Relaxed structures: Cd3InAlO6

One point defect at a time was put into Cd3InAlO6: O vacancy (site 2 of 6); O vacancy (site 6 of 6); H interstitial. The perfect cell has 33 atoms. Its lattice was held, and the atoms relaxed.

Cd3InAlO6 (R3m), relaxed in r2SCAN:
{"group": "R3m", "cell": {"a": 3.407, "c": 44.821}, "sites": [["Al", "3a", 0, 0, 0.8643], ["Cd", "3a", 0, 0, 0.1372], ["Cd", "3a", 0, 0, 0.2579], ["Cd", "3a", 0, 0, 0.7353], ["In", "3a", 0, 0, 0.9966], ["O", "3a", 0, 0, 0.0886], ["O", "3a", 0, 0, 0.1979], ["O", "3a", 0, 0, 0.307], ["O", "3a", 0, 0, 0.6865], ["O", "3a", 0, 0, 0.8233], ["O", "3a", 0, 0, 0.9055]]}

Cd3InAlO6 (R3m), relaxed in PBEsol:
{"group": "R3m", "cell": {"a": 3.404, "c": 44.713}, "sites": [["Al", "3a", 0, 0, 0.1357], ["Cd", "3a", 0, 0, 0.2647], ["Cd", "3a", 0, 0, 0.7419], ["Cd", "3a", 0, 0, 0.863], ["In", "3a", 0, 0, 0.0033], ["O", "3a", 0, 0, 0.0943], ["O", "3a", 0, 0, 0.177], ["O", "3a", 0, 0, 0.3134], ["O", "3a", 0, 0, 0.693], ["O", "3a", 0, 0, 0.8022], ["O", "3a", 0, 0, 0.9115]]}

A neutral O vacancy (site 2 of 6) in Cd3InAlO6 (R3m), 33-atom cell, relaxed in r2SCAN:
32
Lattice="-5.1111 -2.9509 0 -5.1111 2.9509 0 1.7037 -0.9836 -14.9404" pbc="T T T"
O -6.816 0.005 -14.07
O -0.005 -0.002 -14.07
O -3.404 -0.002 -14.033
Cd -6.814 0 -11.931
Cd -3.406 -0.001 -11.866
Cd 0 -0.001 -11.931
O -8.518 -0.961 -10.958
O -5.131 -0.996 -10.958
O -1.682 -0.996 -10.956
Cd -5.194 -1.031 -8.825
Cd -1.621 -1.031 -8.823
Cd -8.519 -0.888 -8.825
O -3.408 0 -8.121
O -5.111 -2.951 -7.774
O -6.815 -0.001 -7.774
Al -3.408 0 -6.351
O -4.976 -0.905 -5.983
O -1.839 -0.905 -5.984
Al -6.815 0 -5.957
Al 0 0 -5.957
O -3.408 1.811 -5.983
O -6.815 0 -4.16
O 0 0 -4.16
Cd -4.851 -0.833 -3.422
Cd -1.964 -0.834 -3.422
Cd -3.407 1.667 -3.422
O -8.522 -0.972 -1.191
O -5.123 -0.987 -1.191
O -1.69 -0.992 -1.191
In -6.812 0.002 -0.199
In -3.412 0.003 -0.192
In -0.001 -0.004 -0.199

A neutral O vacancy (site 2 of 6) in Cd3InAlO6 (R3m), 33-atom cell, relaxed in PBEsol:
32
Lattice="-5.1059 -2.9479 0 -5.1059 2.9479 0 1.702 -0.9826 -14.9045" pbc="T T T"
O -6.808 0.003 -14.034
O -3.402 -0.001 -13.999
O -0.003 -0.001 -14.034
Cd -6.806 -0.001 -11.902
Cd 0.001 -0.001 -11.902
Cd -3.402 -0.001 -11.841
O -8.509 -0.961 -10.937
O -5.124 -0.994 -10.937
O -1.682 -0.994 -10.936
Cd -5.186 -1.029 -8.81
Cd -1.622 -1.029 -8.809
Cd -8.51 -0.89 -8.81
O -3.404 0 -8.103
O -6.808 0 -7.766
O 0 0 -7.766
Al -3.404 0 -6.325
O -4.979 -0.909 -5.962
O -1.829 -0.909 -5.962
O -3.404 1.819 -5.962
Al -6.808 0 -5.94
Al 0 0 -5.94
O -6.808 0 -4.131
O 0 0 -4.131
Cd -4.844 -0.831 -3.413
Cd -1.964 -0.831 -3.413
Cd -3.404 1.663 -3.413
O -8.513 -0.976 -1.196
O -5.113 -0.984 -1.196
O -1.693 -0.988 -1.196
In -6.805 0.002 -0.198
In -3.408 0.002 -0.188
In -0.001 -0.004 -0.198

A neutral O vacancy (site 6 of 6) in Cd3InAlO6 (R3m), 33-atom cell, relaxed in r2SCAN:
32
Lattice="-5.1111 -2.9509 0 -5.1111 2.9509 0 1.7037 -0.9836 -14.9404" pbc="T T T"
O -6.815 0 -14.016
O 0 0 -14.016
Cd -3.408 0 -12.285
Cd -6.816 0 -11.773
Cd 0 0 -11.773
O -5.006 -0.922 -11.032
O -1.81 -0.922 -11.033
O -3.408 1.845 -11.032
Cd -5.089 -0.969 -8.842
Cd -1.724 -0.972 -8.842
Cd -3.409 1.941 -8.842
O -5.111 -2.949 -7.945
O -6.816 -0.001 -7.945
O -3.405 -0.001 -7.898
Al -5.111 -2.95 -6.096
O -8.521 -0.977 -6.06
O -5.118 -0.985 -6.06
O -1.694 -0.989 -6.059
Al -6.816 -0.001 -6.096
Al -3.407 -0.001 -6.076
O -5.111 -2.943 -4.219
O -6.822 -0.004 -4.219
O -3.4 -0.004 -4.213
Cd -5.114 -0.977 -3.363
Cd -1.692 -0.99 -3.364
Cd -3.415 1.966 -3.363
O -1.656 -1.011 -1.11
O -5.111 -0.929 -1.11
O -3.455 1.94 -1.11
In -5.111 -2.906 -0.09
In -6.853 -0.022 -0.09
In -3.368 -0.023 -0.091

A neutral O vacancy (site 6 of 6) in Cd3InAlO6 (R3m), 33-atom cell, relaxed in PBEsol:
32
Lattice="-5.1059 -2.9479 0 -5.1059 2.9479 0 1.702 -0.9826 -14.9045" pbc="T T T"
O -6.808 0 -13.973
O 0 0 -13.973
Cd -3.404 0 -12.253
Cd -6.808 0 -11.744
Cd 0 0 -11.744
O -5 -0.921 -11.014
O -1.808 -0.921 -11.014
O -3.404 1.842 -11.014
Cd -5.084 -0.968 -8.831
Cd -1.723 -0.971 -8.831
Cd -3.405 1.939 -8.831
O -5.106 -2.946 -7.94
O -6.81 -0.001 -7.94
O -3.402 -0.001 -7.893
Al -5.106 -2.947 -6.082
Al -6.809 -0.001 -6.082
Al -3.403 -0.001 -6.062
O -8.513 -0.976 -6.047
O -5.113 -0.983 -6.047
O -1.692 -0.988 -6.047
O -5.106 -2.939 -4.198
O -6.816 -0.004 -4.198
O -3.396 -0.004 -4.192
Cd -5.109 -0.975 -3.345
Cd -1.69 -0.99 -3.345
Cd -3.413 1.964 -3.345
O -1.654 -1.01 -1.104
O -5.106 -0.928 -1.104
O -3.452 1.938 -1.104
In -5.106 -2.902 -0.085
In -6.848 -0.023 -0.085
In -3.364 -0.023 -0.086

A neutral H interstitial in Cd3InAlO6 (R3m), 33-atom cell, relaxed in r2SCAN:
34
Lattice="-5.1111 -2.9509 0 -5.1111 2.9509 0 1.7037 -0.9836 -14.9404" pbc="T T T"
O -5.062 -2.94 -14.041
O -6.778 0.033 -14.041
O -3.346 0.033 -14.041
Cd 0.047 -0.069 -11.871
Cd -6.85 0.072 -11.871
Cd -3.279 0.073 -11.872
O -5.065 -0.958 -11.186
O -8.472 -0.958 -10.845
O -1.657 -0.958 -10.846
Cd -5.058 -0.95 -9.115
Cd -8.467 -0.951 -8.71
Cd -1.651 -0.951 -8.71
O -5.06 -2.795 -7.834
O -6.656 -0.03 -7.835
O -3.461 -0.029 -7.835
H -5.059 -0.955 -6.984
O -8.468 -0.953 -6.063
O -1.653 -0.952 -6.063
O -5.057 -0.952 -6.017
Al 0.051 -0.089 -6.025
Al -6.868 0.092 -6.027
Al -3.254 0.091 -6.026
O -5.06 -2.914 -4.229
O -6.759 0.028 -4.233
O -3.361 0.029 -4.229
Cd -8.465 -0.951 -3.292
Cd -5.062 -0.951 -3.279
Cd -1.653 -0.955 -3.292
O -8.461 -0.954 -1.155
O -1.654 -0.967 -1.155
O -5.07 -0.954 -1.149
In -5.062 -2.926 -0.12
In -6.767 0.026 -0.081
In -3.357 0.026 -0.12

A neutral H interstitial in Cd3InAlO6 (R3m), 33-atom cell, relaxed in PBEsol:
34
Lattice="-5.1059 -2.9479 0 -5.1059 2.9479 0 1.702 -0.9826 -14.9045" pbc="T T T"
O -5.059 -2.933 -13.997
O -6.773 0.036 -13.997
O -3.344 0.037 -13.997
Cd 0.049 -0.064 -11.84
Cd -6.841 0.08 -11.84
Cd -3.272 0.08 -11.84
O -5.057 -0.951 -11.168
O -8.461 -0.95 -10.823
O -1.653 -0.951 -10.823
Cd -5.054 -0.955 -9.105
Cd -8.459 -0.956 -8.694
Cd -1.65 -0.954 -8.694
O -5.054 -2.794 -7.831
O -6.648 -0.035 -7.832
O -3.462 -0.035 -7.83
H -5.05 -0.956 -6.997
O -8.459 -0.955 -6.051
O -1.65 -0.954 -6.051
O -5.053 -0.956 -6.01
Al 0.052 -0.086 -6.011
Al -6.855 0.085 -6.013
Al -3.254 0.085 -6.011
O -5.054 -2.912 -4.207
O -6.748 0.023 -4.211
O -3.36 0.024 -4.207
Cd -8.456 -0.953 -3.278
Cd -5.056 -0.954 -3.257
Cd -1.65 -0.957 -3.278
O -1.655 -0.963 -1.15
O -8.455 -0.949 -1.15
O -5.067 -0.949 -1.139
In -5.059 -2.92 -0.115
In -6.762 0.03 -0.075
In -3.355 0.03 -0.115
